Crystal record: Ca2YAuO6 (Fm-3m)

Ca2YAuO6 was derived from Ba2YAuO6 (Fm-3m) by replacing Ba by Ca.

The geometry is from r2SCAN (our DFT code, 500 eV cutoff) under symmetry constraints. Single-point runs followed with the hybrid HSE06 (VASP). Values from PBEsol (our DFT code) follow a separate relaxation.

Computing times, on virtual CPUs of a shared Intel Xeon server
Method | k-points | One run
r2SCAN (our DFT code) | 6×6×6 | 56 s on 1 CPU
PBEsol (our DFT code) | 6×6×6 | 34 s on 1 CPU
DD-r2SCANH (VASP) | 3×3×3 | not given
HSE06 (VASP) | 3×3×3 | not given
RPA@r2SCAN (VASP) | n/a | not given
One run is the wall time to compute the 10-atom cell from scratch, at fixed geometry with those k-points, plus any analysis of its bands, orbitals and charges, which differs between methods. One run of DD-r2SCANH (VASP) leaves out the run for its permittivity. Semilocal runs correct the energies, forces and stresses of HSE06 (VASP) for a coarse k-mesh, and a single run's time leaves them out. The RPA's time for a cell covers about twenty starts of its program, on the primitive cell and several k-meshes, which count as one run.

A machine-learned potential finds that this structure, once disturbed, distorts and gains at least 181 meV per atom. The HSE06 k-mesh is coarse, which can put its gap about 0.05 eV off.

Property | r2SCAN | HSE06 | PBEsol
Band gap (eV) | 2.54 | 3.77 | 2.15
Formation energy (eV/atom) | −2.128 | n/a | −2.010
Volume per atom (Å³) | 13.66 | n/a | 13.49
Long-wavelength refractive index | 2.21 | n/a | 2.30
Highest TO phonon at Γ (cm⁻¹) | 825 | n/a | 817

In r2SCAN the gap is direct; the valence edge is mainly O p and Au d; the conduction edge is mainly O p and Au d.

At 0 K, r2SCAN finds it unstable, with imaginary vibration at the zone centre (down to 228i cm⁻¹). The RPA's numerical error is about 5 meV per atom in a crystal with a clear gap and 15 in one without, or at times three times that, so it doesn't resolve smaller differences. In RPA@r2SCAN (VASP), at the r2SCAN geometry, this crystal's formation energy from the elements is −2.084 eV/atom.

The crystal is cubic (Fm-3m). Its primitive cell in fractional coordinates:
a, b, c = 5.781, 5.781, 5.781 Å; α, β, γ = 60°, 60°, 60°
O 0.7382 0.2618 0.2618
O 0.2618 0.7382 0.7382
O 0.2618 0.7382 0.2618
O 0.7382 0.2618 0.7382
O 0.2618 0.2618 0.7382
O 0.7382 0.7382 0.2618
Y 0 0 0
Ca 0.25 0.25 0.25
Ca 0.75 0.75 0.75
Au 0.5 0.5 0.5

Y has 6 O at 2.14 Å; Au has 6 O at 1.95 Å.